Relaxed structures: Ba3P2O8

Shear strain was applied to Ba3P2O8 between [1-100] and [11-20]. The strain is the decrease of the right angle between them, in hundredths of a radian. Only the atoms relaxed in the strained cells.

Ba3P2O8 (R-3m), relaxed in AM05 (VASP):
{"group": "R-3m", "cell": {"a": 5.599, "c": 20.981}, "sites": [["Ba", "3a", 0, 0, 0], ["Ba", "6c", 0, 0, 0.2092], ["O", "6c", 0, 0, 0.3337], ["O", "18h", 0.0309, 0.5155, 0.2341], ["P", "6c", 0, 0, 0.4073]]}

Ba3P2O8 (R-3m), +2.25% shear strain between [1-100] and [11-20], relaxed in r2SCAN (our DFT code):
{"group": "P-1", "cell": {"a": 5.558, "b": 5.613, "c": 7.72, "alpha": 68.97, "beta": 69.05, "gamma": 60.97}, "sites": [["Ba", "1a", 0, 0, 0], ["Ba", "2i", 0.2087, 0.2099, 0.3735], ["O", "2i", 0.2672, 0.7158, 0.2977], ["O", "2i", 0.2807, 0.2823, 0.6999], ["O", "2i", 0.2844, 0.7283, 0.7046], ["O", "2i", 0.3345, 0.3285, 0.9965], ["P", "2i", 0.4075, 0.4053, 0.7777]]}

Ba3P2O8 (R-3m), +2.25% shear strain between [1-100] and [11-20], relaxed in PBEsol (our DFT code):
{"group": "P-1", "cell": {"a": 5.516, "b": 5.57, "c": 7.661, "alpha": 68.97, "beta": 69.05, "gamma": 60.97}, "sites": [["Ba", "1a", 0, 0, 0], ["Ba", "2i", 0.2085, 0.2097, 0.3739], ["O", "2i", 0.2632, 0.7172, 0.2987], ["O", "2i", 0.2791, 0.2809, 0.6989], ["O", "2i", 0.2829, 0.7324, 0.7038], ["O", "2i", 0.3335, 0.3274, 0.9993], ["P", "2i", 0.4075, 0.4053, 0.7777]]}

Ba3P2O8 (R-3m), +2.25% shear strain between [1-100] and [11-20], relaxed in AM05 (SIESTA):
{"group": "P-1", "cell": {"a": 5.526, "b": 5.58, "c": 7.714, "alpha": 69.08, "beta": 69.16, "gamma": 60.97}, "sites": [["Ba", "1a", 0, 0, 0], ["Ba", "2i", 0.2093, 0.2104, 0.3718], ["O", "2i", 0.261, 0.7185, 0.299], ["O", "2i", 0.2784, 0.2798, 0.6983], ["O", "2i", 0.2819, 0.7342, 0.7036], ["O", "2i", 0.3336, 0.3268, 0.9991], ["P", "2i", 0.4074, 0.4049, 0.7779]]}

Ba3P2O8 (R-3m), +4.5% shear strain between [1-100] and [11-20], relaxed in r2SCAN (our DFT code):
{"group": "P-1", "cell": {"a": 5.504, "b": 5.614, "c": 7.707, "alpha": 69.22, "beta": 69.37, "gamma": 61.95}, "sites": [["Ba", "1a", 0, 0, 0], ["Ba", "2i", 0.2082, 0.2111, 0.3734], ["O", "2i", 0.2671, 0.7142, 0.2977], ["O", "2i", 0.2789, 0.2821, 0.6977], ["O", "2i", 0.2863, 0.7239, 0.7071], ["O", "2i", 0.3343, 0.3226, 0.9965], ["P", "2i", 0.4075, 0.4031, 0.7777]]}

Ba3P2O8 (R-3m), +4.5% shear strain between [1-100] and [11-20], relaxed in PBEsol (our DFT code):
{"group": "P-1", "cell": {"a": 5.462, "b": 5.571, "c": 7.648, "alpha": 69.22, "beta": 69.38, "gamma": 61.95}, "sites": [["Ba", "1a", 0, 0, 0], ["Ba", "2i", 0.208, 0.2109, 0.3738], ["O", "2i", 0.2631, 0.7155, 0.2986], ["O", "2i", 0.2773, 0.2808, 0.6967], ["O", "2i", 0.2848, 0.728, 0.7063], ["O", "2i", 0.3334, 0.3213, 0.9993], ["P", "2i", 0.4075, 0.4032, 0.7778]]}

Ba3P2O8 (R-3m), +4.5% shear strain between [1-100] and [11-20], relaxed in AM05 (SIESTA):
{"group": "P-1", "cell": {"a": 5.472, "b": 5.581, "c": 7.701, "alpha": 69.33, "beta": 69.48, "gamma": 61.95}, "sites": [["Ba", "1a", 0, 0, 0], ["Ba", "2i", 0.2087, 0.2116, 0.3715], ["O", "2i", 0.2606, 0.7172, 0.299], ["O", "2i", 0.2769, 0.2794, 0.6958], ["O", "2i", 0.2839, 0.7294, 0.7063], ["O", "2i", 0.3336, 0.3202, 0.999], ["P", "2i", 0.4077, 0.4023, 0.7779]]}

Ba3P2O8 (R-3m), +6.75% shear strain between [1-100] and [11-20], relaxed in r2SCAN (our DFT code):
{"group": "P-1", "cell": {"a": 5.449, "b": 5.616, "c": 7.694, "alpha": 69.47, "beta": 69.71, "gamma": 62.93}, "sites": [["Ba", "1a", 0, 0, 0], ["Ba", "2i", 0.2075, 0.2123, 0.3733], ["O", "2i", 0.2669, 0.7125, 0.2976], ["O", "2i", 0.2772, 0.2817, 0.6957], ["O", "2i", 0.2882, 0.7195, 0.7095], ["O", "2i", 0.3343, 0.3171, 0.9965], ["P", "2i", 0.4077, 0.401, 0.7779]]}

Ba3P2O8 (R-3m), +6.75% shear strain between [1-100] and [11-20], relaxed in PBEsol (our DFT code):
{"group": "P-1", "cell": {"a": 5.408, "b": 5.573, "c": 7.635, "alpha": 69.47, "beta": 69.71, "gamma": 62.93}, "sites": [["Ba", "1a", 0, 0, 0], ["Ba", "2i", 0.2072, 0.2122, 0.3736], ["O", "2i", 0.2628, 0.7137, 0.2984], ["O", "2i", 0.2756, 0.2805, 0.6946], ["O", "2i", 0.2867, 0.7236, 0.7088], ["O", "2i", 0.3332, 0.3156, 0.9993], ["P", "2i", 0.4076, 0.4011, 0.7779]]}

Ba3P2O8 (R-3m), +6.75% shear strain between [1-100] and [11-20], relaxed in AM05 (VASP):
{"group": "P-1", "cell": {"a": 5.437, "b": 5.603, "c": 7.666, "alpha": 69.44, "beta": 69.68, "gamma": 62.93}, "sites": [["Ba", "1a", 0, 0, 0], ["Ba", "2i", 0.2076, 0.2142, 0.372], ["O", "2i", 0.2647, 0.7138, 0.2974], ["O", "2i", 0.2758, 0.2807, 0.6953], ["O", "2i", 0.2872, 0.7212, 0.71], ["O", "2i", 0.333, 0.315, 0.9989], ["P", "2i", 0.4073, 0.4004, 0.7784]]}
